Relaxed structures: YScN2

In YScN2, one Y atom in 8 was replaced by Zr, Cd or Hf. All runs used one cell of 32 atoms, in which the atoms and the lattice relaxed.

Zr substituting for Y in YScN2 (C2/m), 1 in 8, relaxed in PBEsol:
32
Lattice="-5.4472 -4.9314 0.002 -4.4546 1.6437 -5.6118 0.9939 -6.5768 -5.6156" pbc="T T T"
Y -4.952 -6.578 -10.504
N -6.424 -8.292 -9.773
Sc -7.92 -6.563 -9.092
Sc -2.443 -4.933 -9.104
N -3.953 -6.571 -8.422
N -3.953 -3.285 -8.42
Sc -5.455 -8.22 -7.752
Sc -5.461 -4.927 -7.74
N -6.871 -6.582 -7.119
N -1.424 -4.93 -7.121
N -6.843 -3.293 -7.021
Y -2.975 -6.57 -6.338
Y -8.416 -4.935 -6.324
Y -2.967 -3.289 -6.338
N -4.448 -8.219 -5.617
N -4.507 -4.867 -5.566
N -4.508 -1.707 -5.569
Y -5.943 -6.574 -4.887
Y -0.489 -4.933 -4.894
Zr -5.919 -3.288 -4.878
N -2.05 -6.568 -4.105
N -7.422 -4.869 -4.15
N -2.045 -3.289 -4.098
Sc -3.459 -4.934 -3.486
Sc -3.461 -1.654 -3.481
N -4.976 -3.286 -2.882
N -4.943 -6.585 -2.801
Sc -6.448 -4.932 -2.13
Sc -1.008 -3.296 -2.126
N -2.428 -1.635 -1.51
Y -3.961 -3.292 -0.725
N -5.451 -4.936 -0.018

Cd substituting for Y in YScN2 (C2/m), 1 in 8, relaxed in PBEsol:
32
Lattice="-5.4614 -4.9404 0.0089 -4.4594 1.647 -5.6393 1.0048 -6.5902 -5.651" pbc="T T T"
N -3.426 -4.941 -11.226
Y -4.935 -6.63 -10.563
N -6.567 -8.182 -9.727
Sc -2.423 -4.949 -9.169
Sc -7.908 -6.58 -9.139
N -3.963 -6.64 -8.471
N -3.992 -3.284 -8.445
Sc -5.452 -8.263 -7.809
Sc -5.471 -4.927 -7.778
N -1.402 -4.946 -7.167
N -6.904 -3.295 -7.24
N -6.881 -6.565 -7.134
Y -2.967 -6.6 -6.377
Y -3.004 -3.289 -6.355
Y -8.4 -4.917 -6.345
N -4.417 -4.997 -5.693
N -4.417 -1.591 -5.692
N -4.461 -8.238 -5.621
Y -5.945 -6.55 -4.92
Y -0.483 -4.943 -4.922
Cd -5.91 -3.294 -4.911
N -2.057 -3.292 -4.156
N -2.027 -6.6 -4.148
N -7.562 -4.993 -4.078
Sc -3.473 -4.921 -3.501
Sc -3.475 -1.661 -3.503
N -4.975 -6.552 -2.821
N -4.948 -3.296 -2.748
Sc -6.461 -4.922 -2.18
Sc -0.999 -3.298 -2.128
N -2.406 -1.667 -1.487
Y -3.943 -3.316 -0.699

Hf substituting for Y in YScN2 (C2/m), 1 in 8, relaxed in PBEsol:
32
Lattice="-5.4434 -4.9282 0.0018 -4.4517 1.6426 -5.6072 0.993 -6.5726 -5.6108" pbc="T T T"
Y -4.95 -6.575 -10.496
N -6.408 -8.299 -9.772
Sc -7.917 -6.558 -9.085
Sc -2.439 -4.929 -9.098
N -3.95 -6.566 -8.416
N -3.95 -3.282 -8.413
Sc -5.451 -8.217 -7.748
Sc -5.458 -4.923 -7.732
N -6.866 -6.579 -7.114
N -1.423 -4.926 -7.116
N -6.831 -3.292 -6.998
Y -2.974 -6.563 -6.333
Y -8.41 -4.933 -6.317
Y -2.967 -3.287 -6.332
N -4.443 -8.214 -5.611
N -4.512 -4.856 -5.555
N -4.512 -1.714 -5.56
Y -5.939 -6.569 -4.884
Y -0.489 -4.929 -4.89
Hf -5.915 -3.286 -4.876
N -7.405 -4.854 -4.153
N -2.05 -6.563 -4.1
N -2.045 -3.288 -4.092
Sc -3.461 -4.93 -3.485
Sc -3.463 -1.655 -3.478
N -4.976 -3.283 -2.889
N -4.938 -6.581 -2.799
Sc -6.444 -4.927 -2.13
Sc -1.008 -3.294 -2.122
N -2.428 -1.633 -1.51
Y -3.958 -3.291 -0.726
N -5.447 -4.933 -0.02
